Relaxed structures: Ga2Ti2O7

One point defect at a time was put into Ga2Ti2O7: O vacancy (site 1 of 4); Ti vacancy; Ga-on-Ti antisite. The perfect cell has 44 atoms. Its lattice was held, and the atoms relaxed.

Ga2Ti2O7 (P21/c), relaxed in PBEsol:
{"group": "P2_1/c", "cell": {"a": 5.201, "b": 9.784, "c": 5.438, "beta": 97.85}, "sites": [["Ga", "4e", 0.3345, 0.1857, 0.654], ["O", "2a", 0, 0, 0], ["O", "4e", 0.0969, 0.2243, 0.347], ["O", "4e", 0.3107, 0.5011, 0.1472], ["O", "4e", 0.4278, 0.7181, 0.5293], ["Ti", "4e", 0.1666, 0.6188, 0.3284]]}

A neutral O vacancy (site 1 of 4) in Ga2Ti2O7 (P21/c), 44-atom cell, relaxed in PBEsol:
{"group": "P-1", "cell": {"a": 6.993, "b": 8.022, "c": 9.784, "alpha": 90.0, "beta": 90.0, "gamma": 92.58}, "sites": [["Ga", "2i", 0.0056, 0.1556, 0.6821], ["Ga", "2i", 0.2465, 0.5954, 0.1899], ["Ga", "2i", 0.2518, 0.9065, 0.8138], ["Ga", "2i", 0.4917, 0.3367, 0.3131], ["O", "1g", 0, 0.5, 0.5], ["O", "2i", 0.0063, 0.1672, 0.4938], ["O", "2i", 0.0233, 0.0501, 0.2098], ["O", "2i", 0.0313, 0.3692, 0.7736], ["O", "2i", 0.2183, 0.5792, 0.0039], ["O", "2i", 0.2218, 0.3781, 0.2796], ["O", "2i", 0.2287, 0.6931, 0.7266], ["O", "2i", 0.2641, 0.2472, 0.9968], ["O", "2i", 0.2706, 0.8086, 0.2804], ["O", "2i", 0.2743, 0.1066, 0.7062], ["O", "2i", 0.2824, 0.9137, 0.9987], ["O", "2i", 0.4676, 0.1129, 0.2351], ["O", "2i", 0.4797, 0.4577, 0.7876], ["O", "2i", 0.4911, 0.2939, 0.4965], ["Ti", "2i", 0.002, 0.6662, 0.6209], ["Ti", "2i", 0.2468, 0.4228, 0.8827], ["Ti", "2i", 0.2572, 0.0766, 0.1155], ["Ti", "2i", 0.4932, 0.8681, 0.3843]]}

A neutral Ti vacancy in Ga2Ti2O7 (P21/c), 44-atom cell, spin-polarized, relaxed in PBEsol:
43
Lattice="-4.3703 0 -5.4588 6.0303 0 -5.2908 0 -9.7841 0" pbc="T T T"
O 1.138 -7.204 -9.935
Ti 0.768 -1.144 -9.908
O 2.065 -2.045 -8.863
O -0.097 -0.022 -8.9
Ga -0.391 -7.981 -8.839
Ti 2.011 -6.169 -8.694
O -1.077 -2.774 -8.162
O 1.039 -4.739 -7.897
O 3.401 -7.11 -7.839
O 0.566 -7.271 -7.371
Ga 2.867 -2.184 -7.151
Ti 0.021 -3.701 -6.939
O 2.287 -9.742 -6.785
Ga -0.823 -6.668 -6.251
O 1.233 -9.5 -6.184
Ga 4.325 -6.836 -6.079
O 4.684 -5.033 -6.127
O 1.283 -2.443 -6.128
O -0.971 -4.839 -6.046
O -1.308 -2.207 -5.505
O 3.757 -2.099 -5.444
O -2.146 -7.683 -5.258
O 2.987 -7.359 -4.867
O 2.228 -4.779 -4.846
Ti 0.071 -1.173 -4.849
O 0.142 -6.955 -4.56
Ga -2.69 -3.222 -4.554
O -3.118 -4.977 -4.36
Ga 2.45 -3.058 -4.403
O -0.686 -9.668 -3.993
Ti 1.638 -6.179 -3.875
Ga -1.192 -7.882 -3.571
O 1.026 -2.047 -3.555
O -1.757 -2.989 -2.8
O 0.688 -4.949 -2.75
O 2.394 -7.129 -2.369
O -0.349 -7.752 -1.853
O 2.062 -9.776 -1.822
Ti -0.413 -3.958 -1.823
Ga 1.921 -1.787 -1.78
Ti 1.087 -8.543 -0.98
O 0.674 -2.784 -0.768
O 0.058 -0.055 -0.149

A neutral Ga-on-Ti antisite in Ga2Ti2O7 (P21/c), 44-atom cell, spin-polarized, relaxed in PBEsol:
44
Lattice="-4.3703 0 -5.4588 6.0303 0 -5.2908 0 -9.7841 0" pbc="T T T"
O 1.671 -0.007 -10.73
O 1.011 -7.084 -9.927
Ti 0.664 -1.171 -9.823
Ga -0.35 -7.988 -8.897
Ti 2.187 -6.061 -8.902
O 1.878 -2.224 -8.874
O -0.239 -0.025 -8.849
O -0.969 -2.753 -8.246
O 1.186 -4.857 -8.026
O 3.451 -7.009 -7.878
O 2.731 -0.007 -7.376
O 0.67 -7.528 -7.248
Ga 2.868 -1.828 -7.198
Ti 0.189 -3.708 -7.1
Ga 1.857 -8.587 -6.287
Ga -0.742 -6.721 -6.231
O 4.576 -4.889 -6.164
O 1.45 -2.674 -6.171
Ga 4.387 -6.716 -6.134
O -0.703 -4.882 -6.15
O -1.367 -2.16 -5.578
O 3.824 -2.112 -5.47
O 0.763 -0.006 -5.41
O -2.148 -7.664 -5.284
O 2.996 -7.62 -5.17
O -2.932 -4.918 -4.583
O 2.374 -4.891 -4.603
Ga -2.761 -3.097 -4.601
O 0.196 -7.073 -4.538
Ga 2.449 -3.065 -4.512
Ti -0.173 -1.17 -4.49
Ti 1.496 -6.076 -3.648
O -1.095 -9.772 -3.512
Ga -1.202 -7.932 -3.544
O 1.03 -2.212 -3.502
O -1.768 -2.753 -2.887
O 0.499 -4.915 -2.71
O 2.642 -7.03 -2.494
O 1.88 -9.776 -1.885
O -0.241 -7.61 -1.849
Ti -0.542 -3.751 -1.834
Ga 2.015 -1.813 -1.831
Ti 1.005 -8.617 -0.9
O 0.636 -2.715 -0.819
